Relaxed structures: Zr3AlC

Biaxial strain was applied to Zr3AlC in the (001) plane. Positive strain is tensile. Indices refer to the conventional cell of the ordered crystal (Pm-3m). The atoms and the rest of the lattice relaxed, so that the only stress is the imposed one.

Zr3AlC (Pm-3m), unstable to distortion according to a learned potential, relaxed in PBEsol (GPAW):
{"group": "Pm-3m", "cell": {"a": 4.477}, "sites": [["Al", "1a", 0, 0, 0], ["C", "1b", 0.5, 0.5, 0.5], ["Zr", "3c", 0, 0.5, 0.5]]}

Zr3AlC (Pm-3m), unstable to distortion according to a learned potential, relaxed in N12 (VASP):
{"group": "Pm-3m", "cell": {"a": 4.474}, "sites": [["Al", "1a", 0, 0, 0], ["C", "1b", 0.5, 0.5, 0.5], ["Zr", "3c", 0, 0.5, 0.5]]}

Zr3AlC (Pm-3m), -1% biaxial strain in the (001) plane, relaxed in r2SCAN (VASP):
{"group": "P4/mmm", "cell": {"a": 4.474, "c": 4.541}, "sites": [["Al", "1a", 0, 0, 0], ["C", "1d", 0.5, 0.5, 0.5], ["Zr", "1c", 0.5, 0.5, 0], ["Zr", "2e", 0, 0.5, 0.5]]}

Zr3AlC (Pm-3m), -1% biaxial strain in the (001) plane, relaxed in PBEsol (GPAW):
{"group": "P4/mmm", "cell": {"a": 4.433, "c": 4.498}, "sites": [["Al", "1a", 0, 0, 0], ["C", "1d", 0.5, 0.5, 0.5], ["Zr", "1c", 0.5, 0.5, 0], ["Zr", "2e", 0, 0.5, 0.5]]}

Zr3AlC (Pm-3m), -1% biaxial strain in the (001) plane, relaxed in N12 (VASP):
{"group": "P4/mmm", "cell": {"a": 4.43, "c": 4.495}, "sites": [["Al", "1a", 0, 0, 0], ["C", "1d", 0.5, 0.5, 0.5], ["Zr", "1c", 0.5, 0.5, 0], ["Zr", "2e", 0, 0.5, 0.5]]}

Zr3AlC (Pm-3m), -0.5% biaxial strain in the (001) plane, relaxed in r2SCAN (VASP):
{"group": "P4/mmm", "cell": {"a": 4.496, "c": 4.53}, "sites": [["Al", "1a", 0, 0, 0], ["C", "1d", 0.5, 0.5, 0.5], ["Zr", "1c", 0.5, 0.5, 0], ["Zr", "2e", 0, 0.5, 0.5]]}

Zr3AlC (Pm-3m), -0.5% biaxial strain in the (001) plane, relaxed in PBEsol (GPAW):
{"group": "P4/mmm", "cell": {"a": 4.455, "c": 4.488}, "sites": [["Al", "1a", 0, 0, 0], ["C", "1d", 0.5, 0.5, 0.5], ["Zr", "1c", 0.5, 0.5, 0], ["Zr", "2e", 0, 0.5, 0.5]]}

Zr3AlC (Pm-3m), -0.5% biaxial strain in the (001) plane, relaxed in N12 (VASP):
{"group": "P4/mmm", "cell": {"a": 4.452, "c": 4.484}, "sites": [["Al", "1a", 0, 0, 0], ["C", "1d", 0.5, 0.5, 0.5], ["Zr", "1c", 0.5, 0.5, 0], ["Zr", "2e", 0, 0.5, 0.5]]}

Zr3AlC (Pm-3m), +0.5% biaxial strain in the (001) plane, relaxed in r2SCAN (VASP):
{"group": "P4/mmm", "cell": {"a": 4.541, "c": 4.508}, "sites": [["Al", "1a", 0, 0, 0], ["C", "1d", 0.5, 0.5, 0.5], ["Zr", "1c", 0.5, 0.5, 0], ["Zr", "2e", 0, 0.5, 0.5]]}

Zr3AlC (Pm-3m), +0.5% biaxial strain in the (001) plane, relaxed in PBEsol (GPAW):
{"group": "P4/mmm", "cell": {"a": 4.5, "c": 4.467}, "sites": [["Al", "1a", 0, 0, 0], ["C", "1d", 0.5, 0.5, 0.5], ["Zr", "1c", 0.5, 0.5, 0], ["Zr", "2e", 0, 0.5, 0.5]]}

Zr3AlC (Pm-3m), +0.5% biaxial strain in the (001) plane, relaxed in N12 (VASP):
{"group": "P4/mmm", "cell": {"a": 4.497, "c": 4.465}, "sites": [["Al", "1a", 0, 0, 0], ["C", "1d", 0.5, 0.5, 0.5], ["Zr", "1c", 0.5, 0.5, 0], ["Zr", "2e", 0, 0.5, 0.5]]}

Zr3AlC (Pm-3m), +1% biaxial strain in the (001) plane, relaxed in r2SCAN (VASP):
{"group": "P4/mmm", "cell": {"a": 4.564, "c": 4.497}, "sites": [["Al", "1a", 0, 0, 0], ["C", "1d", 0.5, 0.5, 0.5], ["Zr", "1c", 0.5, 0.5, 0], ["Zr", "2e", 0, 0.5, 0.5]]}

Zr3AlC (Pm-3m), +1% biaxial strain in the (001) plane, relaxed in PBEsol (GPAW):
{"group": "P4/mmm", "cell": {"a": 4.522, "c": 4.457}, "sites": [["Al", "1a", 0, 0, 0], ["C", "1d", 0.5, 0.5, 0.5], ["Zr", "1c", 0.5, 0.5, 0], ["Zr", "2e", 0, 0.5, 0.5]]}

Zr3AlC (Pm-3m), +1% biaxial strain in the (001) plane, relaxed in N12 (VASP):
{"group": "P4/mmm", "cell": {"a": 4.519, "c": 4.455}, "sites": [["Al", "1a", 0, 0, 0], ["C", "1d", 0.5, 0.5, 0.5], ["Zr", "1c", 0.5, 0.5, 0], ["Zr", "2e", 0, 0.5, 0.5]]}

Zr3AlC (Pm-3m), +1% biaxial strain in the (001) plane, other dimensions held, relaxed in r2SCAN (VASP):
{"group": "P4/mmm", "cell": {"a": 4.564, "c": 4.519}, "sites": [["Al", "1a", 0, 0, 0], ["C", "1d", 0.5, 0.5, 0.5], ["Zr", "1c", 0.5, 0.5, 0], ["Zr", "2e", 0, 0.5, 0.5]]}

Zr3AlC (Pm-3m), +1% biaxial strain in the (001) plane, other dimensions held, relaxed in PBEsol (GPAW):
{"group": "P4/mmm", "cell": {"a": 4.522, "c": 4.477}, "sites": [["Al", "1a", 0, 0, 0], ["C", "1d", 0.5, 0.5, 0.5], ["Zr", "1c", 0.5, 0.5, 0], ["Zr", "2e", 0, 0.5, 0.5]]}

Zr3AlC (Pm-3m), +1% biaxial strain in the (001) plane, other dimensions held, relaxed in N12 (VASP):
{"group": "P4/mmm", "cell": {"a": 4.519, "c": 4.474}, "sites": [["Al", "1a", 0, 0, 0], ["C", "1d", 0.5, 0.5, 0.5], ["Zr", "1c", 0.5, 0.5, 0], ["Zr", "2e", 0, 0.5, 0.5]]}
